Relaxed structures: RbHgBiBr6

One point defect at a time was put into RbHgBiBr6: F interstitial; Ar interstitial. The perfect cell has 27 atoms. Its lattice was held, and the atoms relaxed.

RbHgBiBr6 (P312), relaxed in PBEsol:
{"group": "P312", "cell": {"a": 7.32, "c": 7.43}, "sites": [["Bi", "1d", "1/3", "2/3", 0.5], ["Br", "6l", 0.3776, 0.0063, 0.722], ["Hg", "1f", "2/3", "1/3", 0.5], ["Rb", "1a", 0, 0, 0]]}

A neutral F interstitial in RbHgBiBr6 (P312), 27-atom cell, spin-polarized, relaxed in PBEsol:
28
Lattice="7.3196 0 7.4295 -3.6598 6.3389 7.4295 -3.6598 -6.3389 7.4295" pbc="T T T"
Br -1.713 2.459 5.265
Br 2.458 0.004 5.396
Br -1.426 -2.327 5.464
Rb -3.616 -6.309 7.454
Rb -0.123 0.26 7.58
Br 1.416 -2.244 9.329
Br -2.148 -3.803 9.406
Br -2.997 0.207 9.435
Br 1.772 2.792 9.474
Br -2.322 3.959 9.512
Br 4.582 0.116 9.689
Bi -4.13 -1.87 10.954
Hg -0.075 -4.036 11.093
Bi 3.598 -2.073 11.105
Hg -3.735 2.232 11.292
Bi -0.127 4.343 11.294
Hg 3.291 2.02 11.497
Br 2.18 -4.229 12.517
Br -1.408 -2.398 12.665
Br -1.347 2.262 12.708
Br 2.31 -0.107 12.838
Br -4.335 0.064 13.015
Br 2.05 3.986 13.107
Rb 0.107 -0.572 15.589
Br 2.548 -3.149 15.835
Br -3.018 0.227 16.933
Br 1.406 2.465 16.95
F 1.247 -1.184 17.958

A neutral Ar interstitial in RbHgBiBr6 (P312), 27-atom cell, relaxed in PBEsol:
28
Lattice="7.3196 0 7.4295 -3.6598 6.3389 7.4295 -3.6598 -6.3389 7.4295" pbc="T T T"
Br -1.363 -2.406 5.22
Br -1.598 2.422 5.375
Br 2.666 -0.056 5.559
Rb 7.108 -0.054 7.369
Rb -0.131 0.007 7.428
Br -2.925 -0.056 9.302
Br -2.308 4.035 9.409
Br 4.365 -0.034 9.481
Br 1.335 2.421 9.483
Br 1.101 -2.406 9.64
Br -2.402 -4.301 9.821
Hg -3.792 2.106 10.883
Bi 3.529 -2.156 11.145
Bi -3.853 -2.146 11.061
Hg 3.529 2.079 11.143
Bi -0.068 4.194 11.227
Hg -0.129 -4.234 11.405
Br -5.355 0.019 12.098
Br -1.521 2.041 12.468
Br 2.694 -0.034 12.808
Br -1.614 -2.306 12.88
Br 2.06 -3.792 13.048
Br 2.086 3.652 12.992
Rb -0.051 -0.051 14.916
Ar -3.789 1.176 14.86
Br 1.311 -2.684 16.726
Br 1.339 2.547 16.671
Br -2.223 0.018 17.623
